Relaxed structures: LaRhGa

Films of LaRhGa with (10-10) faces were cut to different thicknesses. Each has the bulk's composition, and bare surfaces. Indices refer to the conventional cell of the ordered crystal (P-62m). The in-plane lattice was held at the bulk's, and all atoms relaxed.

The (10-10) surface of LaRhGa (P-62m), 6.1 Å film, relaxed in r2SCAN:
9
Lattice="7.2342 0 0 0 4.1316 0 0 0 18.136" pbc="T T F"
La 2.072 0 6.593
Rh 0.127 2.066 7.164
Ga 4.47 2.066 7.66
Rh 3.504 0 9.068
La 6.611 0 9.068
Ga 1.867 2.066 9.068
Ga 4.47 2.066 10.476
Rh 0.127 2.066 10.972
La 2.072 0 11.543

The (10-10) surface of LaRhGa (P-62m), 6.1 Å film, relaxed in PBEsol:
9
Lattice="7.0733 0 0 0 4.1651 0 0 0 18.136" pbc="T T F"
La 2.01 0 6.623
Rh 0.092 2.083 7.203
Ga 4.406 2.083 7.645
Rh 3.436 0 9.068
La 6.462 0 9.068
Ga 1.844 2.083 9.068
Ga 4.406 2.083 10.491
Rh 0.092 2.083 10.933
La 2.01 0 11.513

The (10-10) surface of LaRhGa (P-62m), 12.3 Å film, relaxed in r2SCAN:
18
Lattice="7.2342 0 0 0 4.1316 0 0 0 24.2846" pbc="T T F"
La 2.087 0 6.541
Rh 0.17 2.066 7.082
Ga 4.435 2.066 7.713
La 6.637 0 8.956
Ga 1.887 2.066 9.011
Rh 3.522 0 9.06
Ga 4.511 2.066 10.48
Rh 7.189 2.066 11.079
La 2.116 0 11.603
La 5.733 0 12.682
Rh 3.572 2.066 13.206
Ga 0.894 2.066 13.805
Rh 7.139 0 15.224
La 3.02 0 15.328
Ga 5.505 2.066 15.274
Ga 0.818 2.066 16.572
Rh 3.787 2.066 17.203
La 5.704 0 17.744

The (10-10) surface of LaRhGa (P-62m), 12.3 Å film, relaxed in PBEsol:
18
Lattice="7.0733 0 0 0 4.1651 0 0 0 24.2846" pbc="T T F"
La 2.027 0 6.654
Rh 0.097 2.083 7.215
Ga 4.409 2.083 7.727
La 6.494 0 9.03
Rh 3.456 0 9.089
Ga 1.86 2.083 9.085
Ga 4.387 2.083 10.513
Rh 7.036 2.083 11.115
La 2.064 0 11.622
La 5.6 0 12.663
Rh 3.499 2.083 13.169
Ga 0.85 2.083 13.771
Rh 6.993 0 15.196
Ga 5.397 2.083 15.199
La 2.957 0 15.254
Ga 0.872 2.083 16.557
Rh 3.634 2.083 17.07
La 5.564 0 17.631

The (10-10) surface of LaRhGa (P-62m), 18.4 Å film, relaxed in r2SCAN:
27
Lattice="7.2342 0 0 0 4.1316 0 0 0 30.4332" pbc="T T F"
La 2.066 0 6.479
Rh 0.137 2.066 7.057
Ga 4.444 2.066 7.638
La 6.61 0 8.899
Rh 3.514 0 8.979
Ga 1.885 2.066 8.952
Ga 4.467 2.066 10.427
Rh 7.182 2.066 10.999
La 2.099 0 11.563
La 5.755 0 12.613
Rh 3.637 2.066 13.088
Ga 0.881 2.066 13.802
Rh 0.015 0 15.217
La 3.084 0 15.217
Ga 5.588 2.066 15.217
Ga 0.881 2.066 16.631
Rh 3.637 2.066 17.345
La 5.755 0 17.82
La 2.099 0 18.87
Rh 7.182 2.066 19.434
Ga 4.467 2.066 20.007
Rh 3.514 0 21.454
La 6.61 0 21.534
Ga 1.885 2.066 21.481
Ga 4.444 2.066 22.795
Rh 0.137 2.066 23.376
La 2.066 0 23.954

The (10-10) surface of LaRhGa (P-62m), 18.4 Å film, relaxed in PBEsol:
27
Lattice="7.0733 0 0 0 4.1651 0 0 0 30.4332" pbc="T T F"
La 2.006 0 6.66
Rh 0.081 2.083 7.251
Ga 4.406 2.083 7.728
La 6.467 0 9.049
Rh 3.446 0 9.084
Ga 1.855 2.083 9.098
Ga 4.356 2.083 10.531
Rh 7.017 2.083 11.107
La 2.054 0 11.647
La 5.622 0 12.673
Rh 3.563 2.083 13.149
Ga 0.861 2.083 13.802
Rh 0.031 0 15.217
La 3.003 0 15.217
Ga 5.451 2.083 15.217
Ga 0.861 2.083 16.631
Rh 3.563 2.083 17.284
La 5.622 0 17.76
La 2.054 0 18.786
Rh 7.017 2.083 19.326
Ga 4.356 2.083 19.903
Rh 3.446 0 21.35
Ga 1.855 2.083 21.335
La 6.467 0 21.384
Ga 4.406 2.083 22.705
Rh 0.081 2.083 23.182
La 2.006 0 23.773
